Relaxed structures: Ru7Co

A uniaxial stress strained Ru7Co along [001]. Positive strain is tensile. Indices refer to the conventional cell of the ordered crystal (Amm2). On the hexagonal axes of the simpler crystal in which Co and Ru aren't told apart, [001] is of the type <10-10>. The atoms and the rest of the lattice relaxed, so that the only stress is the imposed one.

Ru7Co (Amm2), -1% uniaxial strain along [001], relaxed in PBEsol (VASP):
{"group": "Amm2", "cell": {"a": 2.683, "b": 8.418, "c": 9.127}, "sites": [["Co", "2b", 0.5, 0, 0.0418], ["Ru", "2a", 0, 0, 0.2882], ["Ru", "2a", 0, 0, 0.7948], ["Ru", "2b", 0.5, 0, 0.5398], ["Ru", "4d", 0, 0.2467, 0.961], ["Ru", "4e", 0.5, 0.2493, 0.2067]]}

Ru7Co (Amm2), -0.5% uniaxial strain along [001], relaxed in PBEsol (VASP):
{"group": "Amm2", "cell": {"a": 2.679, "b": 8.409, "c": 9.173}, "sites": [["Co", "2b", 0.5, 0, 0.0419], ["Ru", "2a", 0, 0, 0.2888], ["Ru", "2a", 0, 0, 0.7947], ["Ru", "2b", 0.5, 0, 0.5399], ["Ru", "4d", 0, 0.2465, 0.9609], ["Ru", "4e", 0.5, 0.2492, 0.2064]]}

Ru7Co (Amm2), +0.5% uniaxial strain along [001], relaxed in PBEsol (VASP):
{"group": "Amm2", "cell": {"a": 2.671, "b": 8.392, "c": 9.265}, "sites": [["Co", "2b", 0.5, 0, 0.0422], ["Ru", "2a", 0, 0, 0.2897], ["Ru", "2a", 0, 0, 0.7945], ["Ru", "2b", 0.5, 0, 0.5402], ["Ru", "4d", 0, 0.2462, 0.9608], ["Ru", "4e", 0.5, 0.249, 0.2059]]}

Ru7Co (Amm2), +1% uniaxial strain along [001], relaxed in PBEsol (VASP):
{"group": "Amm2", "cell": {"a": 2.667, "b": 8.383, "c": 9.311}, "sites": [["Co", "2b", 0.5, 0, 0.0423], ["Ru", "2a", 0, 0, 0.2902], ["Ru", "2a", 0, 0, 0.7944], ["Ru", "2b", 0.5, 0, 0.5403], ["Ru", "4d", 0, 0.2461, 0.9607], ["Ru", "4e", 0.5, 0.2489, 0.2057]]}

Ru7Co (Amm2), +1% uniaxial strain along [001], other dimensions held, relaxed in PBEsol (VASP):
{"group": "Amm2", "cell": {"a": 2.675, "b": 8.4, "c": 9.311}, "sites": [["Co", "2b", 0.5, 0, 0.0422], ["Ru", "2a", 0, 0, 0.2901], ["Ru", "2a", 0, 0, 0.7944], ["Ru", "2b", 0.5, 0, 0.5402], ["Ru", "4d", 0, 0.2462, 0.9607], ["Ru", "4e", 0.5, 0.2489, 0.2058]]}
